Relaxed structures: CuGa2Te4

Films of CuGa2Te4 with (101) faces were cut to different thicknesses. Each has the bulk's composition, and bare surfaces. Indices refer to the conventional cell of the ordered crystal (I-42m). The in-plane lattice was held at the bulk's, and all atoms relaxed.

The (101) surface of CuGa2Te4 (I-42m), 5.2 Å film, relaxed in r2SCAN:
7
Lattice="5.7513 0 0 -2.8756 6.8625 0 0 0 16.919" pbc="T T F"
Te -1.353 3.747 6.366
Te 1.585 6.385 7.472
Ga -0.353 1.963 7.793
Cu 3.119 4.412 8.459
Ga -0.353 6.86 9.126
Te 1.585 2.438 9.447
Te -1.353 5.076 10.553

The (101) surface of CuGa2Te4 (I-42m), 5.2 Å film, relaxed in PBEsol:
7
Lattice="5.6842 0 0 -2.8421 6.724 0 0 0 16.919" pbc="T T F"
Te -1.225 3.855 6.378
Te 1.538 6.205 7.466
Ga -0.436 1.961 7.817
Cu 3.088 4.322 8.459
Ga -0.436 6.684 9.102
Te 1.538 2.44 9.453
Te -1.225 4.79 10.541

The (101) surface of CuGa2Te4 (I-42m), 10.3 Å film, relaxed in r2SCAN:
14
Lattice="5.7513 0 0 -2.8756 6.8625 0 0 0 22.0703" pbc="T T F"
Te -1.321 3.915 6.329
Ga -0.383 1.97 7.585
Te 1.408 6.459 7.562
Cu 3.021 4.525 8.329
Te 1.512 2.576 9.242
Ga 2.875 0.341 9.681
Te -1.36 5.104 10.438
Te 4.391 1.268 11.632
Ga 2.875 6.031 12.389
Te 1.512 3.796 12.828
Cu 3.021 1.847 13.742
Ga -0.383 4.402 14.485
Te -1.468 6.776 14.508
Te 4.431 2.457 15.741

The (101) surface of CuGa2Te4 (I-42m), 10.3 Å film, relaxed in PBEsol:
14
Lattice="5.6842 0 0 -2.8421 6.724 0 0 0 22.0703" pbc="T T F"
Te -1.156 4.073 6.446
Te 1.33 6.312 7.535
Ga -0.422 1.99 7.638
Cu 2.964 4.463 8.375
Te 1.47 2.592 9.323
Ga 2.823 0.348 9.684
Te -1.325 4.955 10.466
Te 4.359 1.288 11.604
Ga 2.823 5.896 12.386
Te 1.47 3.651 12.747
Cu 2.964 1.781 13.696
Ga -0.422 4.254 14.432
Te -1.512 6.656 14.536
Te 4.529 2.17 15.624

The (101) surface of CuGa2Te4 (I-42m), 15.5 Å film, relaxed in r2SCAN:
21
Lattice="5.7513 0 0 -2.8756 6.8625 0 0 0 27.2215" pbc="T T F"
Te -1.293 3.911 6.275
Ga -0.377 1.969 7.544
Te 1.426 6.455 7.547
Cu 3.029 4.498 8.267
Te 1.508 2.569 9.208
Ga 2.868 0.347 9.646
Te -1.354 5.083 10.383
Te 4.354 1.273 11.628
Ga 2.863 6.01 12.306
Te 1.357 3.913 12.838
Cu 2.868 1.96 13.611
Te 1.357 0.008 14.383
Ga -0.013 4.774 14.916
Te 4.354 2.648 15.594
Te 1.522 5.7 16.839
Ga 2.868 3.574 17.575
Te 1.508 1.352 18.014
Cu 0.153 6.286 18.955
Ga -0.377 1.952 19.677
Te -1.45 4.328 19.674
Te 4.459 0.01 20.946

The (101) surface of CuGa2Te4 (I-42m), 15.5 Å film, relaxed in PBEsol:
21
Lattice="5.6842 0 0 -2.8421 6.724 0 0 0 27.2215" pbc="T T F"
Te -1.149 4.052 6.4
Ga -0.41 2.007 7.638
Te 1.37 6.331 7.566
Cu 2.989 4.441 8.334
Te 1.475 2.601 9.326
Ga 2.821 0.365 9.685
Te -1.309 4.938 10.441
Te 4.319 1.314 11.639
Ga 2.821 5.895 12.324
Te 1.292 3.806 12.794
Cu 2.826 1.921 13.611
Te 1.292 0.036 14.427
Ga -0.021 4.671 14.897
Te 4.319 2.528 15.582
Te 1.533 5.628 16.781
Ga 2.821 3.477 17.537
Te 1.475 1.241 17.895
Cu 0.146 6.125 18.887
Ga -0.41 1.834 19.583
Te -1.472 4.235 19.655
Te 1.693 6.514 20.822
